Relaxed structures: AgIn2F7

In AgIn2F7, every F atom was replaced by H, Cl or Br. Each began in the structure of AgIn2F7, and the atoms and the lattice relaxed within its symmetry.

AgIn2F7 (R-3m), unstable to distortion according to a learned potential, relaxed in PBEsol (VASP):
{"group": "R-3m", "cell": {"a": 3.813, "c": 31.652}, "sites": [["Ag", "3a", 0, 0, 0], ["F", "3b", 0, 0, 0.5], ["F", "6c", 0, 0, 0.0855], ["F", "6c", 0, 0, 0.2166], ["F", "6c", 0, 0, 0.3695], ["In", "6c", 0, 0, 0.4346]]}

AgIn2F7 (R-3m), unstable to distortion according to a learned potential, relaxed in vdW-DF-cx (SIESTA):
{"group": "R-3m", "cell": {"a": 3.85, "c": 31.958}, "sites": [["Ag", "3a", 0, 0, 0], ["F", "3b", 0, 0, 0.5], ["F", "6c", 0, 0, 0.0847], ["F", "6c", 0, 0, 0.2161], ["F", "6c", 0, 0, 0.3693], ["In", "6c", 0, 0, 0.4344]]}

AgIn2H7 (R-3m), unstable to distortion according to a learned potential, relaxed in PBEsol (VASP):
{"group": "R-3m", "cell": {"a": 3.719, "c": 27.07}, "sites": [["Ag", "3a", 0, 0, 0], ["H", "3b", 0, 0, 0.5], ["H", "6c", 0, 0, 0.0642], ["H", "6c", 0, 0, 0.2293], ["H", "6c", 0, 0, 0.3566], ["In", "6c", 0, 0, 0.4288]]}

AgIn2H7 (R-3m), unstable to distortion according to a learned potential, relaxed in vdW-DF-cx (SIESTA):
{"group": "R-3m", "cell": {"a": 3.775, "c": 27.185}, "sites": [["Ag", "3a", 0, 0, 0], ["H", "3b", 0, 0, 0.5], ["H", "6c", 0, 0, 0.0644], ["H", "6c", 0, 0, 0.2288], ["H", "6c", 0, 0, 0.3571], ["In", "6c", 0, 0, 0.4287]]}

AgIn2Cl7 (R-3m), unstable to distortion according to a learned potential, relaxed in PBEsol (VASP):
{"group": "R-3m", "cell": {"a": 4.806, "c": 35.063}, "sites": [["Ag", "3a", 0, 0, 0], ["Cl", "3b", 0, 0, 0.5], ["Cl", "6c", 0, 0, 0.0775], ["Cl", "6c", 0, 0, 0.2231], ["Cl", "6c", 0, 0, 0.3592], ["In", "6c", 0, 0, 0.4283]]}

AgIn2Cl7 (R-3m), unstable to distortion according to a learned potential, relaxed in vdW-DF-cx (SIESTA):
{"group": "R-3m", "cell": {"a": 4.842, "c": 35.599}, "sites": [["Ag", "3a", 0, 0, 0], ["Cl", "3b", 0, 0, 0.5], ["Cl", "6c", 0, 0, 0.0774], ["Cl", "6c", 0, 0, 0.2217], ["Cl", "6c", 0, 0, 0.3589], ["In", "6c", 0, 0, 0.4282]]}

AgIn2Br7 (R-3m), unstable to distortion according to a learned potential, relaxed in PBEsol (VASP):
{"group": "R-3m", "cell": {"a": 5.241, "c": 36.168}, "sites": [["Ag", "3a", 0, 0, 0], ["Br", "3b", 0, 0, 0.5], ["Br", "6c", 0, 0, 0.0736], ["Br", "6c", 0, 0, 0.2291], ["Br", "6c", 0, 0, 0.3557], ["In", "6c", 0, 0, 0.4262]]}

AgIn2Br7 (R-3m), unstable to distortion according to a learned potential, relaxed in vdW-DF-cx (SIESTA):
{"group": "R-3m", "cell": {"a": 5.28, "c": 36.571}, "sites": [["Ag", "3a", 0, 0, 0], ["Br", "3b", 0, 0, 0.5], ["Br", "6c", 0, 0, 0.0744], ["Br", "6c", 0, 0, 0.2278], ["Br", "6c", 0, 0, 0.355], ["In", "6c", 0, 0, 0.4261]]}
